Relaxed structures: CaAl2O4

A uniaxial stress strained CaAl2O4 along [100]. Positive strain is tensile. The atoms and the rest of the lattice relaxed, so that the only stress is the imposed one.

CaAl2O4 (P21/m), relaxed in r2SCAN-L (VASP):
{"group": "P2_1/m", "cell": {"a": 5.561, "b": 3.757, "c": 7.055, "beta": 101.42}, "sites": [["Al", "2e", 0.1561, 0.25, 0.1126], ["Al", "2e", 0.3459, 0.75, 0.871], ["Ca", "2e", 0.2311, 0.75, 0.4283], ["O", "2e", 0.042, 0.75, 0.6966], ["O", "2e", 0.1434, 0.75, 0.0745], ["O", "2e", 0.3579, 0.25, 0.9283], ["O", "2e", 0.4435, 0.25, 0.3069]]}

CaAl2O4 (P21/m), -2.4% uniaxial strain along [100], relaxed in r2SCAN (our DFT code):
{"group": "P2_1/m", "cell": {"a": 5.426, "b": 3.79, "c": 7.05, "beta": 101.07}, "sites": [["Al", "2e", 0.1556, 0.25, 0.1126], ["Al", "2e", 0.3462, 0.75, 0.8717], ["Ca", "2e", 0.2309, 0.75, 0.426], ["O", "2e", 0.0426, 0.75, 0.6962], ["O", "2e", 0.1438, 0.75, 0.0747], ["O", "2e", 0.3582, 0.25, 0.9279], ["O", "2e", 0.4436, 0.25, 0.3074]]}

CaAl2O4 (P21/m), -2.4% uniaxial strain along [100], relaxed in PBEsol (our DFT code):
{"group": "P2_1/m", "cell": {"a": 5.426, "b": 3.796, "c": 7.034, "beta": 101.07}, "sites": [["Al", "2e", 0.1558, 0.25, 0.1134], ["Al", "2e", 0.3461, 0.75, 0.8709], ["Ca", "2e", 0.231, 0.75, 0.4261], ["O", "2e", 0.0418, 0.75, 0.6941], ["O", "2e", 0.1441, 0.75, 0.0756], ["O", "2e", 0.3581, 0.25, 0.927], ["O", "2e", 0.4437, 0.25, 0.3096]]}

CaAl2O4 (P21/m), -2.4% uniaxial strain along [100], relaxed in r2SCAN-L (VASP):
{"group": "P2_1/m", "cell": {"a": 5.427, "b": 3.786, "c": 7.057, "beta": 101.14}, "sites": [["Al", "2e", 0.1566, 0.25, 0.1129], ["Al", "2e", 0.3452, 0.75, 0.8716], ["Ca", "2e", 0.2308, 0.75, 0.4261], ["O", "2e", 0.0415, 0.75, 0.6958], ["O", "2e", 0.1438, 0.75, 0.0746], ["O", "2e", 0.3583, 0.25, 0.9277], ["O", "2e", 0.4445, 0.25, 0.3075]]}

CaAl2O4 (P21/m), -1.2% uniaxial strain along [100], relaxed in r2SCAN (our DFT code):
{"group": "P2_1/m", "cell": {"a": 5.493, "b": 3.776, "c": 7.05, "beta": 101.23}, "sites": [["Al", "2e", 0.1557, 0.25, 0.1125], ["Al", "2e", 0.3463, 0.75, 0.8715], ["Ca", "2e", 0.2311, 0.75, 0.4271], ["O", "2e", 0.0425, 0.75, 0.6966], ["O", "2e", 0.1436, 0.75, 0.0746], ["O", "2e", 0.358, 0.25, 0.9282], ["O", "2e", 0.4434, 0.25, 0.307]]}

CaAl2O4 (P21/m), -1.2% uniaxial strain along [100], relaxed in PBEsol (our DFT code):
{"group": "P2_1/m", "cell": {"a": 5.492, "b": 3.783, "c": 7.033, "beta": 101.24}, "sites": [["Al", "2e", 0.1559, 0.25, 0.1133], ["Al", "2e", 0.3461, 0.75, 0.8707], ["Ca", "2e", 0.2312, 0.75, 0.4272], ["O", "2e", 0.0417, 0.75, 0.6945], ["O", "2e", 0.1439, 0.75, 0.0755], ["O", "2e", 0.358, 0.25, 0.9273], ["O", "2e", 0.4435, 0.25, 0.3092]]}

CaAl2O4 (P21/m), -1.2% uniaxial strain along [100], relaxed in r2SCAN-L (VASP):
{"group": "P2_1/m", "cell": {"a": 5.494, "b": 3.771, "c": 7.055, "beta": 101.26}, "sites": [["Al", "2e", 0.1561, 0.25, 0.1128], ["Al", "2e", 0.3458, 0.75, 0.8713], ["Ca", "2e", 0.2311, 0.75, 0.4273], ["O", "2e", 0.042, 0.75, 0.6962], ["O", "2e", 0.1436, 0.75, 0.0745], ["O", "2e", 0.358, 0.25, 0.928], ["O", "2e", 0.4437, 0.25, 0.3072]]}

CaAl2O4 (P21/m), +1.2% uniaxial strain along [100], relaxed in r2SCAN (our DFT code):
{"group": "P2_1/m", "cell": {"a": 5.626, "b": 3.747, "c": 7.054, "beta": 101.56}, "sites": [["Al", "2e", 0.1559, 0.25, 0.1122], ["Al", "2e", 0.3465, 0.75, 0.8709], ["Ca", "2e", 0.2313, 0.75, 0.4292], ["O", "2e", 0.0423, 0.75, 0.6973], ["O", "2e", 0.1431, 0.75, 0.0746], ["O", "2e", 0.3577, 0.25, 0.9287], ["O", "2e", 0.443, 0.25, 0.3062]]}

CaAl2O4 (P21/m), +1.2% uniaxial strain along [100], relaxed in PBEsol (our DFT code):
{"group": "P2_1/m", "cell": {"a": 5.626, "b": 3.756, "c": 7.035, "beta": 101.57}, "sites": [["Al", "2e", 0.1561, 0.25, 0.113], ["Al", "2e", 0.3463, 0.75, 0.8703], ["Ca", "2e", 0.2314, 0.75, 0.4293], ["O", "2e", 0.0416, 0.75, 0.6953], ["O", "2e", 0.1434, 0.75, 0.0754], ["O", "2e", 0.3578, 0.25, 0.9279], ["O", "2e", 0.4431, 0.25, 0.3085]]}

CaAl2O4 (P21/m), +1.2% uniaxial strain along [100], relaxed in r2SCAN-L (VASP):
{"group": "P2_1/m", "cell": {"a": 5.627, "b": 3.744, "c": 7.057, "beta": 101.58}, "sites": [["Al", "2e", 0.1561, 0.25, 0.1125], ["Al", "2e", 0.3462, 0.75, 0.8707], ["Ca", "2e", 0.2312, 0.75, 0.4293], ["O", "2e", 0.042, 0.75, 0.6969], ["O", "2e", 0.1431, 0.75, 0.0745], ["O", "2e", 0.3578, 0.25, 0.9286], ["O", "2e", 0.4432, 0.25, 0.3065]]}

CaAl2O4 (P21/m), +2.4% uniaxial strain along [100], relaxed in r2SCAN (our DFT code):
{"group": "P2_1/m", "cell": {"a": 5.693, "b": 3.733, "c": 7.058, "beta": 101.74}, "sites": [["Al", "2e", 0.1561, 0.25, 0.112], ["Al", "2e", 0.3466, 0.75, 0.8706], ["Ca", "2e", 0.2314, 0.75, 0.4302], ["O", "2e", 0.0422, 0.75, 0.6976], ["O", "2e", 0.1428, 0.75, 0.0746], ["O", "2e", 0.3576, 0.25, 0.9289], ["O", "2e", 0.4428, 0.25, 0.3059]]}

CaAl2O4 (P21/m), +2.4% uniaxial strain along [100], relaxed in PBEsol (our DFT code):
{"group": "P2_1/m", "cell": {"a": 5.692, "b": 3.743, "c": 7.037, "beta": 101.74}, "sites": [["Al", "2e", 0.1562, 0.25, 0.1129], ["Al", "2e", 0.3464, 0.75, 0.87], ["Ca", "2e", 0.2315, 0.75, 0.4303], ["O", "2e", 0.0415, 0.75, 0.6956], ["O", "2e", 0.1432, 0.75, 0.0754], ["O", "2e", 0.3576, 0.25, 0.9282], ["O", "2e", 0.443, 0.25, 0.3081]]}

CaAl2O4 (P21/m), +2.4% uniaxial strain along [100], relaxed in r2SCAN-L (VASP):
{"group": "P2_1/m", "cell": {"a": 5.694, "b": 3.73, "c": 7.059, "beta": 101.74}, "sites": [["Al", "2e", 0.1561, 0.25, 0.1123], ["Al", "2e", 0.3465, 0.75, 0.8704], ["Ca", "2e", 0.2313, 0.75, 0.4303], ["O", "2e", 0.0421, 0.75, 0.6973], ["O", "2e", 0.1428, 0.75, 0.0745], ["O", "2e", 0.3576, 0.25, 0.9289], ["O", "2e", 0.4429, 0.25, 0.3062]]}

CaAl2O4 (P21/m), +2.4% uniaxial strain along [100], other dimensions held, relaxed in r2SCAN (our DFT code):
{"group": "P2_1/m", "cell": {"a": 5.693, "b": 3.762, "c": 7.058, "beta": 101.66}, "sites": [["Al", "2e", 0.1558, 0.25, 0.1118], ["Al", "2e", 0.3468, 0.75, 0.8713], ["Ca", "2e", 0.2315, 0.75, 0.4297], ["O", "2e", 0.0426, 0.75, 0.6979], ["O", "2e", 0.1428, 0.75, 0.0745], ["O", "2e", 0.3578, 0.25, 0.9292], ["O", "2e", 0.4425, 0.25, 0.3057]]}

CaAl2O4 (P21/m), +2.4% uniaxial strain along [100], other dimensions held, relaxed in PBEsol (our DFT code):
{"group": "P2_1/m", "cell": {"a": 5.692, "b": 3.77, "c": 7.04, "beta": 101.67}, "sites": [["Al", "2e", 0.156, 0.25, 0.1127], ["Al", "2e", 0.3466, 0.75, 0.8707], ["Ca", "2e", 0.2316, 0.75, 0.4298], ["O", "2e", 0.0419, 0.75, 0.696], ["O", "2e", 0.1431, 0.75, 0.0752], ["O", "2e", 0.3578, 0.25, 0.9285], ["O", "2e", 0.4427, 0.25, 0.3078]]}

CaAl2O4 (P21/m), +2.4% uniaxial strain along [100], other dimensions held, relaxed in r2SCAN-L (VASP):
{"group": "P2_1/m", "cell": {"a": 5.694, "b": 3.757, "c": 7.062, "beta": 101.69}, "sites": [["Al", "2e", 0.1559, 0.25, 0.1121], ["Al", "2e", 0.3467, 0.75, 0.8711], ["Ca", "2e", 0.2313, 0.75, 0.4298], ["O", "2e", 0.0424, 0.75, 0.6976], ["O", "2e", 0.1428, 0.75, 0.0743], ["O", "2e", 0.3578, 0.25, 0.9292], ["O", "2e", 0.4426, 0.25, 0.306]]}
